Relaxed structures: Ca3Ag4In2

In Ca3Ag4In2, every Ag atom was replaced by Li, Cu or Cd. Each began in the structure of Ca3Ag4In2, and the atoms and the lattice relaxed within its symmetry.

Ca3Li4In2 (C2/m), relaxed in PBEsol (VASP):
{"group": "C2/m", "cell": {"a": 9.683, "b": 5.068, "c": 9.953, "beta": 117.25}, "sites": [["Ca", "2a", 0, 0, 0], ["Ca", "4i", 0.2109, 0.5, 0.6124], ["In", "4i", 0.0253, 0.5, 0.2374], ["Li", "4i", 0.0488, 0, 0.6651], ["Li", "4i", 0.2113, 0.5, 0.07]]}

Ca3Cu4In2 (C2/m), relaxed in PBEsol (VASP):
{"group": "C2/m", "cell": {"a": 11.232, "b": 4.301, "c": 8.555, "beta": 113.25}, "sites": [["Ca", "2a", 0, 0, 0], ["Ca", "4i", 0.1286, 0.5, 0.7003], ["Cu", "4i", 0.0789, 0, 0.4316], ["Cu", "4i", 0.2334, 0.5, 0.0629], ["In", "4i", 0.1693, 0.5, 0.3346]]}

Ca3Cd4In2 (C2/m), relaxed in PBEsol (VASP):
{"group": "C2/m", "cell": {"a": 11.14, "b": 4.915, "c": 9.273, "beta": 117.19}, "sites": [["Ca", "2a", 0, 0, 0], ["Ca", "4i", 0.1633, 0.5, 0.6699], ["Cd", "4i", 0.0685, 0, 0.4029], ["Cd", "4i", 0.2123, 0.5, 0.0441], ["In", "4i", 0.1132, 0.5, 0.2782]]}

Ca3Cd4In2 (C2/m), held on the lattice of Ca3Ag4In2, relaxed in r2SCAN (VASP):
{"group": "C2/m", "cell": {"a": 11.291, "b": 4.77, "c": 9.087, "beta": 115.2}, "sites": [["Ca", "2a", 0, 0, 0], ["Ca", "4i", 0.1621, 0.5, 0.6708], ["Cd", "4i", 0.0705, 0, 0.4053], ["Cd", "4i", 0.2112, 0.5, 0.0445], ["In", "4i", 0.1145, 0.5, 0.2797]]}

Ca3Cd4In2 (C2/m), held on the lattice of Ca3Ag4In2, relaxed in PBEsol (VASP):
{"group": "C2/m", "cell": {"a": 11.136, "b": 4.736, "c": 8.975, "beta": 115.74}, "sites": [["Ca", "2a", 0, 0, 0], ["Ca", "4i", 0.1616, 0.5, 0.6716], ["Cd", "4i", 0.0705, 0, 0.4054], ["Cd", "4i", 0.2133, 0.5, 0.0464], ["In", "4i", 0.1162, 0.5, 0.2815]]}
